Relaxed structures: MoOCl3

One point defect at a time was put into MoOCl3: O vacancy; Cl vacancy (site 2 of 3). The perfect cell has 40 atoms. Its lattice was held, and the atoms relaxed.

MoOCl3 (P21/c), spin-polarized, relaxed in r2SCAN+rVV10:
{"group": "P2_1/c", "cell": {"a": 5.65, "b": 13.391, "c": 6.021, "beta": 92.35}, "sites": [["Cl", "4e", 0.1976, 0.6922, 0.5538], ["Cl", "4e", 0.2682, 0.1826, 0.6162], ["Cl", "4e", 0.2822, 0.0625, 0.1401], ["Mo", "4e", 0.0076, 0.158, 0.3082], ["O", "4e", 0.1848, 0.5756, 0.106]]}

MoOCl3 (P21/c), spin-polarized, relaxed in rVV10:
{"group": "P2_1/c", "cell": {"a": 5.615, "b": 13.404, "c": 6.09, "beta": 92.28}, "sites": [["Cl", "4e", 0.2038, 0.6921, 0.5511], ["Cl", "4e", 0.2686, 0.1809, 0.6188], ["Cl", "4e", 0.2834, 0.061, 0.1407], ["Mo", "4e", 0.0042, 0.1565, 0.3108], ["O", "4e", 0.1928, 0.5729, 0.1047]]}

A neutral O vacancy in MoOCl3 (P21/c), 40-atom cell, spin-polarized, relaxed in r2SCAN+rVV10:
39
Lattice="-5.3286 0 -6.0821 5.9696 0 -5.9433 0 -13.3911 0" pbc="T T T"
Mo 0.52 -8.866 -10.902
Mo 0.604 -2.138 -10.147
Cl -1.041 -10.956 -9.856
Cl -1.04 -7.53 -9.902
O -0.521 -1.043 -9.652
Cl -0.586 -4.152 -9.334
Cl 1.608 -9.323 -8.76
Cl 1.979 -2.458 -8.273
Cl 2.064 -5.878 -8.133
Mo -0.042 -10.881 -7.714
Mo 0.459 -4.6 -7.142
Cl -1.219 -12.691 -6.94
Cl 4.333 -12.574 -6.91
Cl 4.465 -9.161 -6.702
Cl -1.164 -9.02 -6.729
O -0.651 -5.709 -6.637
O 5.003 -5.693 -6.584
Cl -0.752 -2.603 -6.33
Cl 4.901 -2.585 -6.262
Cl -4.26 -10.883 -5.801
Cl 1.356 -10.783 -5.655
O -4.318 -7.792 -5.496
O 1.38 -7.668 -5.317
Cl -3.816 -4.258 -5.343
Cl 1.834 -4.259 -5.275
Cl -3.765 -0.837 -5.173
Cl 1.897 -0.84 -5.134
Mo 0.275 -8.77 -4.795
Mo 0.295 -2.123 -4.146
Cl -1.367 -7.502 -3.851
Cl -1.355 -10.892 -3.773
O -0.827 -1.024 -3.654
Cl -0.904 -4.129 -3.323
Cl 1.269 -9.257 -2.639
O 1.107 -12.37 -2.42
Cl 1.665 -2.442 -2.269
Cl 1.758 -5.856 -2.128
Mo -0.008 -11.278 -1.895
Mo 0.145 -4.583 -1.135

A neutral O vacancy in MoOCl3 (P21/c), 40-atom cell, spin-polarized, relaxed in rVV10:
39
Lattice="-5.296 0 -6.1524 5.9329 0 -6.0118 0 -13.4037 0" pbc="T T T"
Mo 0.538 -8.857 -11.049
Mo 0.597 -2.108 -10.244
Cl -1.052 -10.989 -9.996
Cl -1.033 -7.509 -10.03
O -0.541 -0.986 -9.758
Cl -0.609 -4.142 -9.418
Cl 1.622 -9.344 -8.883
Cl 1.978 -2.426 -8.344
Cl 2.061 -5.906 -8.222
Mo -0.067 -10.896 -7.826
Mo 0.444 -4.622 -7.205
Cl -1.201 -12.754 -7.065
Cl 4.275 -12.607 -7.002
Cl 4.432 -9.151 -6.798
Cl -1.156 -8.99 -6.834
O -0.685 -5.75 -6.704
O 4.931 -5.731 -6.642
Cl -0.778 -2.608 -6.375
Cl 4.85 -2.58 -6.311
Cl -4.21 -10.908 -5.885
Cl 1.361 -10.802 -5.752
O -4.239 -7.774 -5.577
O 1.423 -7.645 -5.382
Cl -3.783 -4.287 -5.38
Cl 1.833 -4.287 -5.317
Cl -3.711 -0.816 -5.226
Cl 1.896 -0.82 -5.183
Mo 0.293 -8.762 -4.867
Mo 0.282 -2.108 -4.17
Cl -1.369 -7.494 -3.903
Cl -1.359 -10.93 -3.838
O -0.861 -0.993 -3.679
Cl -0.926 -4.137 -3.335
Cl 1.292 -9.273 -2.69
O 1.131 -12.424 -2.452
Cl 1.667 -2.426 -2.274
Cl 1.758 -5.885 -2.14
Mo -0.004 -11.314 -1.934
Mo 0.132 -4.607 -1.123

A neutral Cl vacancy (site 2 of 3) in MoOCl3 (P21/c), 40-atom cell, spin-polarized, relaxed in r2SCAN+rVV10:
39
Lattice="-5.3286 0 -6.0821 5.9696 0 -5.9433 0 -13.3911 0" pbc="T T T"
Mo 0.45 -8.839 -10.904
Mo 0.472 -2.215 -10.303
Cl -1.17 -7.58 -9.909
Cl -1.089 -10.998 -9.793
O -0.64 -1.123 -9.764
Cl -0.647 -4.228 -9.412
Cl 1.486 -9.327 -8.718
O 1.408 -12.44 -8.452
Cl 1.823 -2.545 -8.385
Cl 2.089 -5.885 -8.205
Mo 0.284 -11.357 -7.93
Mo 0.446 -4.661 -7.194
Cl -1.307 -12.672 -6.958
Cl 4.291 -12.506 -6.836
Cl -1.25 -9.245 -6.793
O -0.639 -5.836 -6.796
Cl 4.417 -9.129 -6.709
Cl 4.668 -2.389 -6.423
Cl -0.878 -2.815 -6.171
Cl -4.317 -10.836 -5.79
Cl 1.32 -10.928 -5.728
O -4.535 -3.911 -5.672
O 1.271 -7.823 -5.466
O -4.413 -7.719 -5.443
Cl 1.765 -4.418 -5.264
Cl 1.652 -1.009 -5.216
Cl -3.841 -0.898 -5.241
Mo 0.141 -8.9 -4.939
Cl -1.449 -7.585 -3.973
Mo 0.224 -2.344 -3.966
Cl -1.406 -10.988 -3.78
O -0.869 -1.242 -3.429
Cl -0.934 -4.318 -3.139
Cl 1.177 -9.3 -2.733
O 1.055 -12.418 -2.377
Cl 1.925 -2.258 -2.31
Cl 1.84 -5.674 -1.972
Mo -0.045 -11.289 -1.895
Mo 0.599 -3.902 -1.303

A neutral Cl vacancy (site 2 of 3) in MoOCl3 (P21/c), 40-atom cell, spin-polarized, relaxed in rVV10:
39
Lattice="-5.296 0 -6.1524 5.9329 0 -6.0118 0 -13.4037 0" pbc="T T T"
Mo 0.464 -8.81 -11.057
Mo 0.448 -2.204 -10.401
Cl -1.184 -7.57 -10.032
Cl -1.087 -11.036 -9.93
O -0.679 -1.099 -9.845
Cl -0.665 -4.249 -9.508
Cl 1.508 -9.33 -8.85
O 1.446 -12.486 -8.563
Cl 1.817 -2.542 -8.464
Cl 2.097 -5.922 -8.263
Mo 0.299 -11.387 -8.046
Mo 0.433 -4.683 -7.252
Cl -1.302 -12.706 -7.044
Cl 4.263 -12.533 -6.917
Cl -1.243 -9.231 -6.896
O -0.68 -5.866 -6.859
Cl 4.386 -9.104 -6.812
Cl 4.596 -2.399 -6.465
Cl -0.905 -2.81 -6.227
Cl -4.254 -10.828 -5.881
Cl 1.349 -10.936 -5.82
O -4.503 -3.943 -5.726
O 1.308 -7.791 -5.539
O -4.357 -7.657 -5.521
Cl 1.759 -4.438 -5.298
Cl 1.639 -0.985 -5.259
Cl -3.812 -0.876 -5.283
Mo 0.16 -8.887 -5.019
Cl -1.451 -7.572 -4.03
Mo 0.194 -2.327 -3.991
Cl -1.396 -11.026 -3.845
O -0.92 -1.213 -3.45
Cl -0.976 -4.33 -3.166
Cl 1.205 -9.305 -2.788
O 1.098 -12.466 -2.412
Cl 1.914 -2.254 -2.312
Cl 1.804 -5.743 -1.996
Mo -0.021 -11.317 -1.938
Mo 0.585 -3.936 -1.303
